Computed properties of Sb7O5F11 (C2)

Sb7O5F11 was modelled from Bi7O5F11 (C2) by replacing Bi by Sb.

The geometry is from PBEsol (VASP, 520 eV cutoff) under symmetry constraints. Single-point runs followed with the hybrid HSE06 (VASP) and r2SCAN (VASP). Values from the machine-learned potential SevenNet-l3i5 follow a separate relaxation.

Computing times, on virtual CPUs of a shared Intel Xeon server
Method | k-points | One run
PBEsol (VASP) | 5×5×3 | 2.9 min on 6 CPUs
r2SCAN (VASP) | 5×5×3 | 8.3 min on 6 CPUs
r2SCAN-L (VASP) | 5×5×3 | 4.8 min on 6 CPUs
HSE06 (VASP) | 3×3×2 | 11 min on 16 CPUs
SevenNet-l3i5 | n/a | 1.3 s on 1 CPU
One run is the wall time to compute the 23-atom cell from scratch, at fixed geometry with those k-points, plus any analysis of its bands, orbitals and charges, which differs between methods.

Spin-orbit coupling is left out of the properties listed below, though the crystal holds Sb.

data_Sb7O5F11
_symmetry_space_group_name_H-M 'C2'
_symmetry_Int_Tables_number 5
_cell_length_a 13.914
_cell_length_b 5.449
_cell_length_c 8.988
_cell_angle_alpha 90
_cell_angle_beta 98.77
_cell_angle_gamma 90
loop_
_atom_site_label
_atom_site_fract_x
_atom_site_fract_y
_atom_site_fract_z
O1 0 0.7961 0.5
O2 0.0415 0.839 0.2317
O3 0.397 0.2239 0.0361
F1 0 0.2777 0.5
F2 0.0363 0.3604 0.211
F3 0.3567 0.4714 0.308
F4 0.3043 0.7272 0.0303
F5 0.3206 0.1677 0.5416
F6 0.2237 0.9472 0.2289
Sb1 0 0.9788 0
Sb2 0.4342 0.1049 0.2739
Sb3 0.1152 0.0039 0.432
Sb4 0.1994 0.6048 0.1461

Property | Method and value
Band gap (eV) | PBEsol gives 3.53, HSE06 gives 4.76, r2SCAN gives 3.98
Formation energy (eV/atom) | PBEsol gives −2.021, SevenNet-l3i5 gives −2.018
Volume per atom (Å³) | PBEsol gives 14.64, SevenNet-l3i5 gives 16.23
Harmonic-mean electron mass (m_e) | r2SCAN gives 1.257

In PBEsol the gap is indirect; the valence edge is mainly O p, Sb s and F p; the conduction edge is mainly Sb p.

At 0 K, SevenNet-l3i5 finds a vibration that is very soft or unstable.